Relaxed structures: AuSn5Sb4

One point defect at a time was put into AuSn5Sb4: Sb vacancy (site 1 of 2); Sn-on-Sb antisite (site 1 of 2); Sn interstitial. The perfect cell has 30 atoms. Its lattice was held, and the atoms relaxed.

A neutral Sb vacancy (site 1 of 2) in AuSn5Sb4 (I4/mmm), 30-atom cell, relaxed in r2SCAN:
29
Lattice="4.2858 4.2858 0 4.2858 -8.5717 0 -2.1429 -2.1429 -15.0808" pbc="T T T"
Au 2.132 -6.418 -15.004
Sn 0.002 -4.288 -15.035
Sn 4.284 -4.284 -15.035
Au 2.154 -2.154 -15.004
Sn 2.143 2.143 -12.462
Sn 2.149 -6.435 -12.206
Sn 2.137 -2.137 -12.206
Sb 4.327 -4.327 -11.959
Sb -0.041 -4.245 -11.959
Sb 0 0 -11.912
Sb 2.127 -6.413 -9.087
Sb 2.159 -2.159 -9.087
Sn 4.316 -4.316 -8.926
Sn 0 0 -8.948
Sn 4.256 0.03 -8.926
Sn 2.143 2.143 -7.124
Sn 2.107 -6.393 -6.042
Sn 2.179 -2.179 -6.042
Sb 4.368 -4.368 -5.884
Sb 0 0 -5.936
Sb 4.203 0.082 -5.884
Sb 2.147 -2.147 -3.013
Sb 6.425 -2.139 -3.013
Sb 2.143 2.143 -3.013
Sn 0 0 -2.881
Sn 4.302 -4.302 -2.715
Sn 4.269 0.016 -2.715
Au 0 0 -0.086
Sn 2.143 2.143 -0.031

A neutral Sb vacancy (site 1 of 2) in AuSn5Sb4 (I4/mmm), 30-atom cell, relaxed in PBEsol:
29
Lattice="4.2476 4.2476 0 4.2476 -8.4953 0 -2.1238 -2.1238 -14.9695" pbc="T T T"
Au 2.105 -6.353 -14.859
Sn -0.001 -4.247 -14.898
Sn 4.248 -4.248 -14.898
Au 2.143 -2.143 -14.859
Sn 2.124 2.124 -12.415
Sn 2.115 -6.363 -12.112
Sn 2.132 -2.132 -12.112
Sb 0 0 -11.907
Sb 4.298 -4.298 -11.812
Sb -0.051 -4.197 -11.812
Sb 2.071 -6.318 -9.018
Sb 2.177 -2.177 -9.018
Sn 0 0 -8.928
Sn 4.365 -4.365 -8.803
Sn 4.13 0.117 -8.803
Sn 2.124 2.124 -7.093
Sn 2.07 -6.318 -6.002
Sn 2.177 -2.177 -6.002
Sb 0 0 -5.935
Sb 4.343 -4.343 -5.757
Sb 4.152 0.096 -5.757
Sb 2.124 2.124 -3.252
Sb 2.138 -2.138 -2.983
Sb 6.358 -2.11 -2.983
Sn 0 0 -2.879
Sn 4.281 -4.281 -2.628
Sn 4.215 0.033 -2.628
Au 0 0 -0.134
Sn 2.124 2.124 -0.132

A neutral Sn-on-Sb antisite (site 1 of 2) in AuSn5Sb4 (I4/mmm), 30-atom cell, relaxed in r2SCAN:
30
Lattice="4.2858 4.2858 0 4.2858 -8.5717 0 -2.1429 -2.1429 -15.0808" pbc="T T T"
Au 2.143 2.143 -15.067
Sn 2.148 -6.434 -12.289
Sn 2.138 -2.138 -12.289
Sn 2.143 2.143 -12.286
Sb 0.001 -4.287 -12.03
Sb 4.285 -4.285 -12.03
Sb 0 0 -12.039
Sn 2.143 2.143 -9.162
Sb 2.13 -6.415 -9.141
Sb 2.156 -2.156 -9.141
Sn 4.284 -4.284 -8.994
Sn 0 0 -8.987
Sn 4.287 -0.002 -8.994
Sn 2.152 -6.437 -6.091
Sn 2.134 -2.134 -6.091
Sn 2.143 2.143 -6.085
Sb 4.28 -4.28 -5.939
Sb 0 0 -5.924
Sb 4.291 -0.005 -5.939
Sb 2.143 2.143 -3.074
Sb 2.144 -2.144 -3.045
Sb 6.428 -2.142 -3.045
Sn 4.285 -4.285 -2.794
Sn 0 0 -2.769
Sn 4.287 -0.001 -2.794
Au 4.29 -4.29 -0.001
Sn 2.145 -2.145 -0.004
Sn 6.427 -2.141 -0.004
Au 4.281 0.005 -0.001
Sn 2.143 2.143 -0.004

A neutral Sn-on-Sb antisite (site 1 of 2) in AuSn5Sb4 (I4/mmm), 30-atom cell, relaxed in PBEsol:
30
Lattice="4.2476 4.2476 0 4.2476 -8.4953 0 -2.1238 -2.1238 -14.9695" pbc="T T T"
Au 2.124 2.124 -14.962
Sn 2.128 -6.375 -12.223
Sn 2.12 -2.12 -12.223
Sn 2.124 2.124 -12.23
Sb 0.001 -4.249 -11.91
Sb 4.247 -4.247 -11.91
Sb 0 0 -11.917
Sb 2.113 -6.361 -9.112
Sb 2.134 -2.134 -9.112
Sn 2.124 2.124 -9.148
Sn 4.247 -4.247 -8.887
Sn 0 0 -8.881
Sn 4.248 0 -8.887
Sn 2.132 -6.38 -6.08
Sn 2.116 -2.116 -6.08
Sn 2.124 2.124 -6.085
Sb 4.243 -4.243 -5.855
Sb 4.252 -0.004 -5.855
Sb 0 0 -5.84
Sb 2.124 2.124 -3.077
Sb 2.125 -2.125 -3.049
Sb 6.37 -2.123 -3.049
Sn 4.248 -4.248 -2.745
Sn 0 0 -2.731
Sn 4.248 0 -2.745
Au 4.253 -4.253 0.001
Sn 2.125 -2.125 -0.002
Sn 6.37 -2.123 -0.002
Au 4.242 0.005 0.001
Sn 2.124 2.124 -0.007

A neutral Sn interstitial in AuSn5Sb4 (I4/mmm), 30-atom cell, relaxed in r2SCAN (doubtful: a reported test of magnetic order or of stability may not show what is said of it):
31
Lattice="4.2858 4.2858 0 4.2858 -8.5717 0 -2.1429 -2.1429 -15.0808" pbc="T T T"
Au 0.558 -1.584 -14.26
Sn 2.187 -6.341 -12.542
Sb 4.371 -4.256 -12.355
Sn 2.13 2.046 -12.388
Sb -0.115 -4.374 -12.21
Sn 2.216 -2.291 -12.177
Sb 4.17 -8.499 -12.145
Sb 2.23 -6.416 -9.401
Sn 4.382 -4.289 -9.284
Sb 2.174 2.105 -9.295
Sb 2.112 -2.239 -9.222
Sn 4.284 -0.106 -9.227
Sn 0.037 -0.055 -9.14
Sn 2.245 -6.419 -6.336
Sn 2.185 2.128 -6.269
Sb 4.383 -4.262 -6.236
Sn 2.139 -2.222 -6.201
Sb 4.28 -0.096 -6.217
Sb 0.053 -0.027 -6.135
Sb 6.602 -2.127 -3.317
Sb 2.119 -2.237 -3.234
Sn 4.288 -0.041 -3.224
Sb 2.201 2.099 -3.209
Sn 4.386 -4.181 -3.143
Sn 0.069 -0.011 -3.053
Sn 4.51 -0.947 -0.461
Sn 6.364 -5.647 -0.387
Au 4.286 -3.815 -0.284
Sn 7.227 -2.014 -0.254
Sn 1.758 -2.405 -0.161
Au 0.17 -0.052 -0.205

A neutral Sn interstitial in AuSn5Sb4 (I4/mmm), 30-atom cell, relaxed in PBEsol (doubtful: a reported test of magnetic order or of stability may not show what is said of it):
31
Lattice="4.2476 4.2476 0 4.2476 -8.4953 0 -2.1238 -2.1238 -14.9695" pbc="T T T"
Au 0.463 -1.7 -14.075
Sn 2.173 -6.229 -12.534
Sb 4.346 -4.162 -12.303
Sn 2.039 2.017 -12.333
Sb -0.059 -4.248 -12.103
Sb 4.074 -8.448 -12.01
Sn 2.23 -2.168 -12.047
Sb 2.266 -6.352 -9.415
Sn 4.388 -4.232 -9.248
Sb 2.177 2.062 -9.25
Sb 2.115 -2.246 -9.105
Sn 4.263 -0.133 -9.137
Sn 0.058 -0.067 -9.017
Sn 2.254 -6.324 -6.367
Sb 4.379 -4.189 -6.207
Sb 4.248 -0.087 -6.152
Sn 2.161 2.101 -6.245
Sn 2.122 -2.199 -6.114
Sb 0.039 -0.027 -6.032
Sb 6.569 -2.038 -3.351
Sb 2.16 -2.155 -3.154
Sn 4.309 0.014 -3.185
Sb 2.17 2.083 -3.204
Sn 4.411 -4.116 -3.132
Sn 0.051 -0.013 -2.98
Sn 4.4 -1.005 -0.453
Sn 6.265 -5.703 -0.354
Au 4.237 -3.797 -0.332
Sn 7.149 -2.021 -0.316
Au 0.112 -0.098 -0.198
Sn 1.632 -2.483 -0.133
